Computed properties of ScTa5 (C2/m)

This crystal was built from ScMo5 (C2/m) by replacing Mo by Ta.

r2SCAN: meta-GGA DFT, gave the structure
HSE06: hybrid DFT, relaxed for itself
PBEsol: plane-wave DFT, relaxed for itself
MACE-MPA-0: machine-learned potential, relaxed for itself

Computing times, on virtual CPUs of a shared AMD EPYC server
Method | k-points | One run
r2SCAN | 12×12×6 | 2.1 min on 1 CPU
PBEsol | 12×12×6 | 62 s on 1 CPU
r2SCAN (second run) | 12×12×6 | 66 s on 4 CPUs
HSE06 | 10×10×5 | 51 s on 8 CPUs
HISS | 10×10×5 | 53 s on 8 CPUs
MACE-MPA-0 | n/a | under 1 s on 1 CPU
One run is the wall time to compute the 6-atom cell from scratch, at fixed geometry with those k-points, plus any analysis of its bands, orbitals and charges, which differs between methods.

HSE06 tends to make a metal's bands too wide and its moments too large, so a GGA is often nearer to measurement. The density of states is a broadened average over interpolated bands, and can be 20% or more from the value at the Fermi level itself.

data_ScTa5
_symmetry_space_group_name_H-M 'C2/m'
_symmetry_Int_Tables_number 12
_cell_length_a 10.576
_cell_length_b 3.309
_cell_length_c 6.849
_cell_angle_alpha 90
_cell_angle_beta 109.31
_cell_angle_gamma 90
loop_
_atom_site_label
_atom_site_fract_x
_atom_site_fract_y
_atom_site_fract_z
Sc1 0 0 0
Ta1 0 0 0.5
Ta2 0.321 0 0.175
Ta3 0.3288 0 0.6482

Property | r2SCAN | HSE06 | PBEsol | MACE-MPA-0
Formation energy (eV/atom) | 0.138 | 0.130 | 0.129 | 0.120
Volume per atom (Å³) | 18.85 | 19.00 | 18.35 | 18.79
Bulk modulus (GPa) | 155 | n/a | 158 | 140
Density of states at E_F (states/eV per atom) | 1.27 | 0.95 | 1.36 | n/a
Shear modulus (GPa) | 57 | n/a | 56 | 36
Debye temperature from elasticity (K) | 255 | n/a | 251 | 202
Highest phonon at Γ (cm⁻¹) | n/a | n/a | 219 | 139

It has no band gap in r2SCAN, and the states at the Fermi level are mainly Ta d. It has none in HSE06 or HISS either.

At 0 K, PBEsol finds no imaginary vibration at the zone centre. In r2SCAN it is unstable against its elements.